Crystal record: Mg7Se5Te2 (R3m)

Mg7Se5Te2 was built from Cd7Se5Te2 (R3m; itself made from CdSe by substitution) by replacing Cd by Mg.

VASP relaxed the cell in r2SCAN, with PBE PAW potentials (Mg, Se, Te), a 450 eV cutoff, Gaussian smearing of 0.02 eV. That geometry also served for the hybrid HSE06 (VASP). A copy was also relaxed with PBEsol (VASP).

Computing times, on virtual CPUs of a shared Intel Xeon server
Method | k-points | One run
r2SCAN (VASP) | 7×7×7 | 4.3 min on 4 CPUs
PBEsol (VASP) | 7×7×7 | 3.1 min on 2 CPUs
HSE06 (VASP) | 4×4×4 | 12 min on 16 CPUs
One run is the wall time to compute the 14-atom cell from scratch, at fixed geometry with those k-points, plus any analysis of its bands, orbitals and charges, which differs between methods.

Spin-orbit coupling is left out of the properties listed below, though the crystal holds Te.

data_Mg7Se5Te2
_symmetry_space_group_name_H-M 'R3m'
_symmetry_Int_Tables_number 160
_cell_length_a 4.299
_cell_length_b 4.299
_cell_length_c 73.91
_cell_angle_alpha 90
_cell_angle_beta 90
_cell_angle_gamma 120
loop_
_atom_site_label
_atom_site_fract_x
_atom_site_fract_y
_atom_site_fract_z
Se1 0 0 0.3216
Se2 0 0 0.6094
Se3 0 0 0.1777
Se4 0 0 0.4655
Se5 0 0 0.0338
Mg1 0 0 0.999
Mg2 0 0 0.2868
Mg3 0 0 0.5746
Mg4 0 0 0.8551
Mg5 0 0 0.1429
Mg6 0 0 0.4307
Mg7 0 0 0.7112
Te1 0 0 0.8928
Te2 0 0 0.7489

Band gap (eV): r2SCAN gives 2.21, HSE06 gives 2.45, PBEsol gives 1.49
Formation energy (eV/atom): r2SCAN gives −1.330, PBEsol gives −1.084
Volume per atom (Å³): r2SCAN gives 28.16, PBEsol gives 28.08
Harmonic-mean electron mass (m_e): r2SCAN gives 0.216, PBEsol gives 0.184
Harmonic-mean hole mass (m_e): r2SCAN gives 0.55, PBEsol gives 0.51

In r2SCAN the gap is direct; the valence edge is mainly Te p; the conduction edge is mainly Se s and Mg s.

At 0 K, the machine-learned potential PET-OMAD-S finds no imaginary vibration in a supercell of 56 atoms.